Relaxed structures: MgBi2O6

A uniaxial stress strained MgBi2O6 along [110]. Positive strain is tensile. The atoms and the rest of the lattice relaxed, so that the only stress is the imposed one.

MgBi2O6 (P42/mnm), relaxed in TM (VASP):
{"group": "P4_2/mnm", "cell": {"a": 4.852, "c": 9.858}, "sites": [["Bi", "4e", 0, 0, 0.3335], ["Mg", "2a", 0, 0, 0], ["O", "4f", 0.1987, 0.8013, 0.5], ["O", "8j", 0.1911, 0.8089, 0.164]]}

MgBi2O6 (P42/mnm), relaxed in LDA (SIESTA):
{"group": "P4_2/mnm", "cell": {"a": 4.831, "c": 9.947}, "sites": [["Bi", "4e", 0, 0, 0.3338], ["Mg", "2a", 0, 0, 0], ["O", "4f", 0.1999, 0.8001, 0.5], ["O", "8j", 0.1887, 0.8113, 0.1628]]}

MgBi2O6 (P42/mnm), -1.5% uniaxial strain along [110], relaxed in r2SCAN (VASP):
{"group": "Cmmm", "cell": {"a": 6.75, "b": 6.836, "c": 9.839}, "sites": [["Bi", "4k", 0, 0, 0.3337], ["Bi", "4l", 0, 0.5, 0.1663], ["Mg", "2a", 0, 0, 0], ["Mg", "2c", 0, 0.5, 0.5], ["O", "4g", 0.1984, 0.5, 0], ["O", "4j", 0, 0.1974, 0.5], ["O", "8n", 0, 0.1921, 0.1655], ["O", "8o", 0.191, 0.5, 0.3351]]}

MgBi2O6 (P42/mnm), -1.5% uniaxial strain along [110], relaxed in PBEsol (VASP):
{"group": "Cmmm", "cell": {"a": 6.759, "b": 6.845, "c": 9.883}, "sites": [["Bi", "4k", 0, 0, 0.3339], ["Bi", "4l", 0, 0.5, 0.1661], ["Mg", "2a", 0, 0, 0], ["Mg", "2c", 0, 0.5, 0.5], ["O", "4g", 0.1987, 0.5, 0], ["O", "4j", 0, 0.1976, 0.5], ["O", "8n", 0, 0.1915, 0.1652], ["O", "8o", 0.1904, 0.5, 0.3354]]}

MgBi2O6 (P42/mnm), -1.5% uniaxial strain along [110], relaxed in TM (VASP):
{"group": "Cmmm", "cell": {"a": 6.758, "b": 6.842, "c": 9.928}, "sites": [["Bi", "4k", 0, 0, 0.3342], ["Bi", "4l", 0, 0.5, 0.1658], ["Mg", "2a", 0, 0, 0], ["Mg", "2c", 0, 0.5, 0.5], ["O", "4g", 0.1997, 0.5, 0], ["O", "4j", 0, 0.1988, 0.5], ["O", "8n", 0, 0.191, 0.1645], ["O", "8o", 0.1899, 0.5, 0.3361]]}

MgBi2O6 (P42/mnm), +1.5% uniaxial strain along [110], relaxed in r2SCAN (VASP):
{"group": "Cmmm", "cell": {"a": 6.87, "b": 6.956, "c": 9.724}, "sites": [["Bi", "4k", 0, 0, 0.3324], ["Bi", "4l", 0, 0.5, 0.1676], ["Mg", "2a", 0, 0, 0], ["Mg", "2c", 0, 0.5, 0.5], ["O", "4h", 0.1971, 0, 0.5], ["O", "4i", 0, 0.3042, 0], ["O", "8n", 0, 0.307, 0.3348], ["O", "8o", 0.192, 0, 0.1646]]}

MgBi2O6 (P42/mnm), +1.5% uniaxial strain along [110], relaxed in PBEsol (VASP):
{"group": "Cmmm", "cell": {"a": 6.879, "b": 6.965, "c": 9.76}, "sites": [["Bi", "4k", 0, 0, 0.3325], ["Bi", "4l", 0, 0.5, 0.1675], ["Mg", "2a", 0, 0, 0], ["Mg", "2c", 0, 0.5, 0.5], ["O", "4h", 0.1974, 0, 0.5], ["O", "4i", 0, 0.3039, 0], ["O", "8n", 0, 0.3075, 0.3351], ["O", "8o", 0.1916, 0, 0.1643]]}

MgBi2O6 (P42/mnm), +1.5% uniaxial strain along [110], relaxed in TM (VASP):
{"group": "Cmmm", "cell": {"a": 6.879, "b": 6.964, "c": 9.795}, "sites": [["Bi", "4k", 0, 0, 0.3328], ["Bi", "4l", 0, 0.5, 0.1672], ["Mg", "2a", 0, 0, 0], ["Mg", "2c", 0, 0.5, 0.5], ["O", "4h", 0.1986, 0, 0.5], ["O", "4i", 0, 0.3026, 0], ["O", "8n", 0, 0.3079, 0.3359], ["O", "8o", 0.1912, 0, 0.1635]]}

MgBi2O6 (P42/mnm), +3% uniaxial strain along [110], relaxed in r2SCAN (VASP) (doubtful):
{"group": "Cmmm", "cell": {"a": 6.885, "b": 7.059, "c": 9.677}, "sites": [["Bi", "4k", 0, 0, 0.3318], ["Bi", "4l", 0, 0.5, 0.1682], ["Mg", "2a", 0, 0, 0], ["Mg", "2c", 0, 0.5, 0.5], ["O", "4h", 0.1969, 0, 0.5], ["O", "4i", 0, 0.3059, 0], ["O", "8n", 0, 0.3064, 0.3346], ["O", "8o", 0.1919, 0, 0.1642]]}

MgBi2O6 (P42/mnm), +3% uniaxial strain along [110], relaxed in PBEsol (VASP):
{"group": "Cmmm", "cell": {"a": 6.895, "b": 7.068, "c": 9.709}, "sites": [["Bi", "4k", 0, 0, 0.332], ["Bi", "4l", 0, 0.5, 0.1681], ["Mg", "2a", 0, 0, 0], ["Mg", "2c", 0, 0.5, 0.5], ["O", "4h", 0.1972, 0, 0.5], ["O", "4i", 0, 0.3056, 0], ["O", "8n", 0, 0.3068, 0.3349], ["O", "8o", 0.1915, 0, 0.1639]]}

MgBi2O6 (P42/mnm), +3% uniaxial strain along [110], relaxed in TM (VASP):
{"group": "Cmmm", "cell": {"a": 6.896, "b": 7.067, "c": 9.74}, "sites": [["Bi", "4k", 0, 0, 0.3322], ["Bi", "4l", 0, 0.5, 0.1679], ["Mg", "2a", 0, 0, 0], ["Mg", "2c", 0, 0.5, 0.5], ["O", "4h", 0.1985, 0, 0.5], ["O", "4i", 0, 0.3041, 0], ["O", "8n", 0, 0.3071, 0.3357], ["O", "8o", 0.1912, 0, 0.1631]]}

MgBi2O6 (P42/mnm), +3% uniaxial strain along [110], relaxed in LDA (SIESTA):
{"group": "Cmmm", "cell": {"a": 6.869, "b": 7.036, "c": 9.822}, "sites": [["Bi", "4k", 0, 0, 0.3325], ["Bi", "4l", 0, 0.5, 0.1676], ["Mg", "2a", 0, 0, 0], ["Mg", "2c", 0, 0.5, 0.5], ["O", "4h", 0.1998, 0, 0.5], ["O", "4i", 0, 0.3026, 0], ["O", "8n", 0, 0.3092, 0.3371], ["O", "8o", 0.1891, 0, 0.1619]]}

MgBi2O6 (P42/mnm), +3% uniaxial strain along [110], other dimensions held, relaxed in r2SCAN (VASP):
{"group": "Cmmm", "cell": {"a": 6.853, "b": 7.059, "c": 9.777}, "sites": [["Bi", "4k", 0, 0, 0.3323], ["Bi", "4l", 0, 0.5, 0.1677], ["Mg", "2a", 0, 0, 0], ["Mg", "2c", 0, 0.5, 0.5], ["O", "4h", 0.1971, 0, 0.5], ["O", "4i", 0, 0.3062, 0], ["O", "8n", 0, 0.3065, 0.3339], ["O", "8o", 0.1914, 0, 0.1646]]}

MgBi2O6 (P42/mnm), +3% uniaxial strain along [110], other dimensions held, relaxed in PBEsol (VASP):
{"group": "Cmmm", "cell": {"a": 6.862, "b": 7.068, "c": 9.818}, "sites": [["Bi", "4k", 0, 0, 0.3324], ["Bi", "4l", 0, 0.5, 0.1675], ["Mg", "2a", 0, 0, 0], ["Mg", "2c", 0, 0.5, 0.5], ["O", "4h", 0.1972, 0, 0.5], ["O", "4i", 0, 0.3061, 0], ["O", "8n", 0, 0.307, 0.3342], ["O", "8o", 0.1908, 0, 0.1643]]}

MgBi2O6 (P42/mnm), +3% uniaxial strain along [110], other dimensions held, relaxed in TM (VASP):
{"group": "Cmmm", "cell": {"a": 6.861, "b": 7.067, "c": 9.858}, "sites": [["Bi", "4k", 0, 0, 0.3327], ["Bi", "4l", 0, 0.5, 0.1673], ["Mg", "2a", 0, 0, 0], ["Mg", "2c", 0, 0.5, 0.5], ["O", "4h", 0.1984, 0, 0.5], ["O", "4i", 0, 0.3046, 0], ["O", "8n", 0, 0.3074, 0.335], ["O", "8o", 0.1904, 0, 0.1635]]}
